MgSb2 (P21/m)

The starting structure is that of CaSb2 (P2_1/m), with Ca replaced by Mg.

How was it computed?
The geometry is from PBEsol (VASP, 370 eV cutoff) under symmetry constraints. Values from the machine-learned potential PET-OMat-S follow a separate relaxation.

Computing times, on virtual CPUs of a shared server
Method | k-points | One run
PBEsol (VASP) | 9×9×4 | 79 s on 1 CPU
PET-OMat-S | n/a | under 1 s on 1 CPU
One run is the wall time to compute the 6-atom cell from scratch, at fixed geometry with those k-points, plus any analysis of its bands, orbitals and charges, which differs between methods.

The density of states is a broadened average over interpolated bands, and can be 20% or more from the value at the Fermi level itself.

Where are the atoms?
The crystal is monoclinic (P21/m). Its primitive cell in extended XYZ format, in Å:
6
Lattice="4.5445 0 -0.5754 0 4.0327 0 -3.0365 0 8.8795" pbc="T T T"
Mg 1.202 1.008 2.699
Mg 0.306 3.025 5.605
Sb 3.628 1.008 0.113
Sb -2.12 3.025 8.191
Sb -1.892 1.008 5.836
Sb 3.4 3.025 2.468

What is known of its stability?
At 0 K, PBEsol finds no imaginary vibration at the zone centre.

What does the calculation predict?
Formation energy (eV/atom): PBEsol gives −0.096, PET-OMat-S gives −0.065
Volume per atom (Å³): PBEsol gives 25.95, PET-OMat-S gives 27.31
Bulk modulus (GPa): PBEsol gives 40, PET-OMat-S gives 33
Density of states at E_F (states/eV per atom): PBEsol gives 0.33
Shear modulus (GPa): PBEsol gives 17, PET-OMat-S gives 13
Highest phonon at Γ (cm⁻¹): PBEsol gives 251, PET-OMat-S gives 234

It has no band gap in PBEsol, and the states at the Fermi level are mainly Sb p.